Computed properties of PtGeSb (P21/c)

The starting structure is a calculated one from the Alexandria database (agm003610719).

We optimised the atoms and lattice with plane-wave PBEsol in our DFT code, keeping the symmetry. For comparison we relaxed it with the machine-learned potential PET-OMat-S.

Computing times, on virtual CPUs of a shared Intel Xeon server
Method | k-points | One run
PBEsol (our DFT code) | 6×5×6 | 4.5 min on 8 CPUs
r2SCAN (VASP) | 6×5×6 | not given
HSE06 (our DFT code) | 6×5×6 | 2.6 min on 16 CPUs
PET-OMat-S | n/a | under 1 s on 1 CPU
One run is the wall time to compute the 12-atom cell from scratch, at fixed geometry with those k-points, plus any analysis of its bands, orbitals and charges, which differs between methods.

The density of states is a broadened average over interpolated bands, and can be 20% or more from the value at the Fermi level itself.

The crystal is monoclinic, P21/c (No. 14), with a = 6.470 Å, b = 6.434 Å, c = 6.524 Å, β = 116.6°. Its sites are Ge 4e (0.155, 0.641, 0.327); Sb 4e (0.338, 0.374, 0.139); Pt 4e (0.220, 0.992, 0.211).

At 0 K, PET-OMat-S finds no imaginary vibration at the zone centre.

Property | Method and value
Formation energy (eV/atom) | PBEsol gives −0.465, PET-OMat-S gives −0.435
Volume per atom (Å³) | PBEsol gives 20.24, PET-OMat-S gives 21.11
Bulk modulus (GPa) | PET-OMat-S gives 107
Density of states within 0.4 eV of E_F (states/eV per atom) | PBEsol gives 0.15

It has no band gap in PBEsol, and the states at the Fermi level are mainly Sb p, Ge p and Pt d.